Relaxed structures: Mg5ZnO6

In Mg5ZnO6, every Zn atom was replaced by Cu, Cd or Hg. Each began in the structure of Mg5ZnO6, and the atoms and the lattice relaxed within its symmetry.

Mg5ZnO6 (Cmmm), relaxed in TPSS (VASP):
{"group": "Cmmm", "cell": {"a": 4.242, "b": 12.728, "c": 4.241}, "sites": [["Mg", "2a", 0, 0, 0], ["Mg", "4i", 0, 0.3333, 0], ["Mg", "4j", 0, 0.1657, 0.5], ["O", "2b", 0, 0.5, 0], ["O", "2d", 0, 0, 0.5], ["O", "4i", 0, 0.1659, 0], ["O", "4j", 0, 0.3307, 0.5], ["Zn", "2c", 0, 0.5, 0.5]]}

Mg5CdO6 (Cmmm), relaxed in PBEsol (VASP):
{"group": "Cmmm", "cell": {"a": 4.347, "b": 12.925, "c": 4.336}, "sites": [["Cd", "2c", 0, 0.5, 0.5], ["Mg", "2a", 0, 0, 0], ["Mg", "4i", 0, 0.3305, 0], ["Mg", "4j", 0, 0.1664, 0.5], ["O", "2b", 0, 0.5, 0], ["O", "2d", 0, 0, 0.5], ["O", "4i", 0, 0.1642, 0], ["O", "4j", 0, 0.3229, 0.5]]}

Mg5HgO6 (Cmmm), relaxed in TPSS (VASP):
{"group": "Cmmm", "cell": {"a": 4.43, "b": 13.165, "c": 4.397}, "sites": [["Hg", "2c", 0, 0.5, 0.5], ["Mg", "2a", 0, 0, 0], ["Mg", "4i", 0, 0.329, 0], ["Mg", "4j", 0, 0.1658, 0.5], ["O", "2b", 0, 0.5, 0], ["O", "2d", 0, 0, 0.5], ["O", "4i", 0, 0.1628, 0], ["O", "4j", 0, 0.3185, 0.5]]}

Mg5CdO6 (Cmmm), held on the lattice of Mg5ZnO6, relaxed in PBEsol (VASP):
{"group": "Cmmm", "cell": {"a": 4.221, "b": 12.666, "c": 4.221}, "sites": [["Cd", "2c", 0, 0.5, 0.5], ["Mg", "2a", 0, 0, 0], ["Mg", "4i", 0, 0.3304, 0], ["Mg", "4j", 0, 0.1658, 0.5], ["O", "2b", 0, 0.5, 0], ["O", "2d", 0, 0, 0.5], ["O", "4i", 0, 0.1639, 0], ["O", "4j", 0, 0.3225, 0.5]]}
